SnZn4Se2Te3 (R3m)

This crystal was modelled from SnGe4Se2Te3 (Cm; itself made from GeTe by substitution) by replacing Ge by Pb, then replacing Pb by Zn.

Structure relaxed by PBEsol in our DFT code. Relaxed separately: the machine-learned potential PET-OMAD-S and r2SCAN (our DFT code).

Computing times, on virtual CPUs of a shared AMD EPYC server
Method | k-points | One run
PBEsol (our DFT code) | 10×10×10 | 3.4 min on 1 CPU
r2SCAN (our DFT code) | 10×10×10 | 95 s on 2 CPUs
HSE06 (VASP) | 5×5×5 | not given
PET-OMAD-S | n/a | under 1 s on 1 CPU
One run is the wall time to compute the 10-atom cell from scratch, at fixed geometry with those k-points, plus any analysis of its bands, orbitals and charges, which differs between methods.

An atom moved by 1.6 Å as the cell relaxed, so its bonds may not be those that it was built with. A machine-learned potential finds that this structure, once disturbed, distorts and gains at least 122 meV per atom. The density of states is a broadened average over interpolated bands, and can be 20% or more from the value at the Fermi level itself. A review of the runs doubts the highest phonon at Γ, volume per atom, density of states and formation energy from r2SCAN (our DFT code), as this method may have relaxed the cell to another structure than the given one.

The crystal is trigonal (R3m). Its primitive cell in fractional coordinates:
a, b, c = 4.113, 4.113, 17.312 Å; α, β, γ = 96.82°, 96.82°, 60°
Zn 0.0178 0.0178 0.0115
Zn 0.1817 0.1817 0.503
Zn 0.783 0.783 0.307
Zn 0.4163 0.4163 0.2069
Se 0.5259 0.5259 0.5357
Se 0.1304 0.1304 0.3491
Sn 0.6165 0.6165 0.8076
Te 0.3304 0.3304 0.9493
Te 0.9178 0.9178 0.7114
Te 0.7272 0.7272 0.1396

At 0 K, PBEsol finds no imaginary vibration at the zone centre, though PET-OMAD-S finds a vibration that is very soft or unstable.

Method | Formation energy (eV/atom) | Volume per atom (Å³) | Density of states at E_F (states/eV per atom) | Highest phonon at Γ (cm⁻¹)
PBEsol | −0.270 | 25.12 | 0.16 | 212
PET-OMAD-S | −0.275 | 24.91 | n/a | 211
r2SCAN | −0.385 | 29.38 | 0.13 | 240

It has no band gap in PBEsol.